Tetragonal RhCu7 from first principles

This crystal was built from IrCu7 (P4/mmm; itself made from PtNi3 by substitution) by replacing Ir by Rh.

The geometry is from r2SCAN (500 eV cutoff) under symmetry constraints. Values from the hybrid HSE06 and PBEsol follow a separate relaxation.

Computing times, on virtual CPUs of a shared Intel Xeon server
Method | k-points | One run
r2SCAN | 11×11×6 | 2.5 min on 1 CPU
PBEsol | 11×11×6 | 86 s on 1 CPU
r2SCAN+SOC | 11×11×6 | 3.5 min on 2 CPUs
HSE06 | 9×9×5 | 1.8 min on 8 CPUs
HSE12 | 9×9×5 | 2.4 min on 8 CPUs
One run is the wall time to compute the 8-atom cell from scratch, at fixed geometry with those k-points, plus any analysis of its bands, orbitals and charges, which differs between methods.

The resistivity is only the part that phonons cause in a perfect, ordered crystal, by the Boltzmann equation with harmonic phonons and no thermal expansion. In tests, half of 74 compounds measured 1.1 to 2 times r2SCAN's value, or 1.2 to 2.1 times PBEsol's, in part from their defects. A quarter measured more, carbides often several times as much, and a few about a third less than was computed. The mean over directions is the inverse of the mean conductivity, and is near a polycrystal's value. HSE06 tends to make a metal's bands too wide and its moments too large, so a GGA is often nearer to measurement.

Formation energy (eV/atom): r2SCAN gives 0.011, HSE06 gives 0.003, PBEsol gives 0.021
Volume per atom (Å³): r2SCAN gives 11.79, HSE06 gives 12.21, PBEsol gives 11.65
Resistivity from phonons at 300 K (mean over directions), in μΩ cm: r2SCAN gives 5.77, PBEsol gives 5.78
Bulk modulus (GPa): PBEsol gives 181

It has no band gap in r2SCAN, and the states at the Fermi level are mainly Cu d and Rh d. It has none in HSE06 or HSE12 either. The tight-binding model GFN1-xTB disagrees on the bulk modulus, giving 85 GPa.

At 0 K, r2SCAN finds no imaginary vibration in a supercell of 256 atoms.

The crystal is tetragonal (P4/mmm). Its primitive cell in extended XYZ format, in Å:
8
Lattice="3.6209 0 0 0 3.6209 0 0 0 7.1937" pbc="T T T"
Cu 0 1.81 1.846
Cu 1.81 1.81 0
Cu 1.81 0 1.846
Cu 0 1.81 5.348
Cu 1.81 1.81 3.597
Cu 1.81 0 5.348
Cu 0 0 3.597
Rh 0 0 0